Relaxed structures: SnGe5Se3Te3

The amount of In in SnGe5Se3Te3 was varied, by putting it in place of one Ge atom (site 2 of 5) in cells of 36, 24 and 12 atoms. In each cell the atoms and the lattice relaxed.

SnGe5Se3Te3 (Cm), relaxed in r2SCAN:
{"group": "Cm", "cell": {"a": 14.814, "b": 4.108, "c": 11.999, "beta": 118.41}, "sites": [["Ge", "2a", 0.1493, 0.5, 0.5962], ["Ge", "2a", 0.1557, 0.5, 0.0833], ["Ge", "2a", 0.3116, 0, 0.9187], ["Ge", "2a", 0.3309, 0, 0.4215], ["Ge", "2a", 0.4919, 0.5, 0.7494], ["Se", "2a", 0.0199, 0, 0.5114], ["Se", "2a", 0.1816, 0.5, 0.83], ["Se", "2a", 0.336, 0, 0.1496], ["Sn", "2a", 0.4825, 0.5, 0.2513], ["Te", "2a", 0.0088, 0, 0.995], ["Te", "2a", 0.1852, 0.5, 0.3319], ["Te", "2a", 0.3466, 0, 0.6616]]}

SnGe5Se3Te3 (Cm), relaxed in PBEsol:
{"group": "Cm", "cell": {"a": 13.893, "b": 4.09, "c": 11.685, "beta": 116.02}, "sites": [["Ge", "2a", 0.0016, 0, 0.2526], ["Ge", "2a", 0.1625, 0.5, 0.5783], ["Ge", "2a", 0.1848, 0.5, 0.0819], ["Ge", "2a", 0.339, 0, 0.9189], ["Ge", "2a", 0.3456, 0, 0.4064], ["Se", "2a", 0.1716, 0.5, 0.8475], ["Se", "2a", 0.3244, 0, 0.1689], ["Se", "2a", 0.4845, 0.5, 0.4886], ["Sn", "2a", 0.0155, 0, 0.7492], ["Te", "2a", 0.1573, 0.5, 0.3359], ["Te", "2a", 0.317, 0, 0.6651], ["Te", "2a", 0.4961, 0.5, 0.0066]]}

In substituting for Ge (site 2 of 5) in SnGe5Se3Te3 (Cm), 6.67% In, relaxed in r2SCAN:
36
Lattice="7.4052 -6.173 -0.149 7.4052 6.173 -0.149 -5.6124 0 10.716" pbc="T T T"
Te 14.627 0.016 -0.219
Te 7.222 -2.073 -0.07
Te 7.206 2.058 -0.073
Ge 9.76 0.031 0.664
Ge 2.355 -2.089 0.813
In 2.277 2.058 0.824
Se 11.225 -1.925 1.648
Se 11.188 2.058 1.613
Se 3.82 -0.132 1.797
Ge 6.146 -2.053 2.507
Ge 6.145 2.058 2.514
Ge -1.259 -0.005 2.656
Te 7.82 -4.115 3.448
Te 7.792 0.006 3.444
Te 7.792 4.109 3.444
Ge 2.911 -4.115 4.222
Ge 2.93 -0.027 4.227
Ge 2.93 4.142 4.227
Se 11.755 0.015 4.979
Se 4.35 -2.072 5.128
Se 4.359 2.058 5.127
Ge 6.664 0.008 5.975
Ge -0.741 -2.066 6.124
Ge -0.753 2.058 6.163
Te 8.302 -2.057 6.938
Te 8.308 2.058 6.935
Te 0.897 0 7.087
Sn 3.46 -2.054 7.81
Sn 3.462 2.058 7.831
Sn -3.945 -0.004 7.959
Se 5.098 -4.115 8.728
Se 5.047 -0.001 8.921
Se 5.047 4.117 8.921
Ge -0.08 -4.115 9.702
Ge -0.066 -0.004 9.716
Ge -0.066 4.119 9.716

In substituting for Ge (site 2 of 5) in SnGe5Se3Te3 (Cm), 6.67% In, relaxed in PBEsol:
36
Lattice="6.9777 -6.1428 -0.0834 6.9777 6.1428 -0.0834 -5.1953 0 10.6229" pbc="T T T"
Te 13.832 -0.012 -0.078
Te 6.855 -2.036 0.005
Te 6.865 2.048 0.015
Ge 9.153 0.03 0.735
Ge 2.175 -2.078 0.818
In 2.145 2.048 0.851
Se 10.698 -1.917 1.729
Se 10.633 2.048 1.705
Se 3.72 -0.13 1.812
Ge 5.716 -2.037 2.565
Ge -1.262 -0.01 2.648
Ge 5.732 2.048 2.578
Te 7.444 -4.095 3.524
Te 7.431 0.007 3.49
Te 7.431 4.088 3.49
Ge 2.717 -4.095 4.235
Ge 2.724 -0.011 4.245
Ge 2.724 4.106 4.245
Se 4.203 -2.052 5.139
Se 11.181 0.004 5.056
Se 4.223 2.048 5.141
Ge 6.219 -4.095 6.046
Ge 6.242 0.008 6
Ge 6.242 4.087 6
Te 7.925 -2.051 6.956
Te 0.947 0.003 7.04
Te 7.927 2.048 6.962
Sn 3.292 -2.038 7.813
Sn 3.297 2.048 7.824
Sn -3.686 -0.01 7.896
Se -2.004 2.048 8.831
Se 4.927 -0.001 8.918
Se -2.05 -2.047 9.001
Ge -0.055 -4.095 9.67
Ge -0.044 0.004 9.687
Ge -0.044 4.091 9.687

In substituting for Ge (site 2 of 5) in SnGe5Se3Te3 (Cm), 10% In, relaxed in r2SCAN:
24
Lattice="-7.4939 2.043 0.1355 0.0131 8.2177 -0.004 -1.8404 -2.0522 -10.4823" pbc="T T T"
Te -2.037 2.037 -10.43
Te -2.056 6.155 -10.438
In -7.078 2.05 -9.525
Ge -6.912 6.157 -9.472
Se -5.456 -0.115 -8.561
Se -5.469 4.207 -8.556
Ge -3.08 2.071 -7.826
Ge -3.135 6.164 -7.842
Te -1.446 -0.001 -6.944
Te -1.402 4.106 -6.95
Ge -6.35 4.157 -6.141
Ge -6.316 8.177 -6.141
Se -4.893 2.041 -5.27
Se -4.874 6.155 -5.248
Ge -2.573 0.018 -4.378
Ge -2.56 4.099 -4.384
Te -0.908 2.045 -3.456
Te -0.926 6.164 -3.462
Sn -5.795 2.047 -2.593
Sn -5.798 6.175 -2.556
Se -4.174 4.109 -1.69
Se -4.168 8.206 -1.527
Ge -1.902 6.157 -0.868
Ge -1.899 2.047 -0.844

In substituting for Ge (site 2 of 5) in SnGe5Se3Te3 (Cm), 10% In, relaxed in PBEsol:
24
Lattice="-6.9504 2.0611 0.0289 -0.01 8.2091 0.0046 -1.853 -2.0559 -10.5358" pbc="T T T"
Te -1.985 2.071 -10.481
Te -1.989 6.13 -10.464
In -6.686 2.056 -9.662
Ge -6.662 6.155 -9.601
Se -5.098 -0.087 -8.68
Se -5.103 4.203 -8.685
Ge -3.091 2.055 -7.855
Ge -3.136 6.144 -7.857
Te -1.382 0.011 -6.953
Te -1.347 4.098 -7.001
Ge -6.081 4.123 -6.222
Ge -6.06 8.188 -6.224
Se -4.543 2.056 -5.364
Se -4.551 6.157 -5.354
Ge -2.562 0.011 -4.415
Ge -2.55 4.091 -4.426
Te -0.838 2.051 -3.509
Te -0.86 6.158 -3.517
Sn -5.467 2.046 -2.652
Sn -5.471 6.178 -2.637
Se -3.766 4.111 -1.761
Se -3.81 8.228 -1.587
Ge -1.841 2.04 -0.855
Ge -1.888 6.162 -0.887

In substituting for Ge (site 2 of 5) in SnGe5Se3Te3 (Cm), 20% In, relaxed in r2SCAN:
12
Lattice="0 -4.1086 0 -7.5209 2.0543 0.1409 -1.8379 2.0543 -10.4939" pbc="T T T"
Te -2.047 2.054 -10.426
In -7.078 2.054 -9.516
Se -5.45 0 -8.516
Ge -3.126 -2.054 -7.83
Te -1.417 0 -6.95
Ge -6.351 0 -6.138
Se -4.891 2.054 -5.244
Ge -2.584 0 -4.361
Te -0.935 -2.054 -3.442
Sn -5.821 -2.054 -2.609
Se -4.18 0 -1.694
Ge -1.911 -2.054 -0.85

In substituting for Ge (site 2 of 5) in SnGe5Se3Te3 (Cm), 20% In, relaxed in PBEsol:
12
Lattice="0 -4.0897 0 -7.0145 2.0449 0.0254 -1.8761 2.0449 -10.5328" pbc="T T T"
Te -2.034 2.045 -10.474
In -6.761 2.045 -9.639
Se -5.069 0 -8.633
Ge -3.15 -2.045 -7.85
Te -1.34 0 -6.96
Ge -6.132 0 -6.225
Se -4.575 2.045 -5.334
Ge -2.592 0 -4.409
Te -0.856 -2.045 -3.508
Sn -5.544 -2.045 -2.673
Se -3.81 0 -1.757
Ge -1.898 -2.045 -0.886
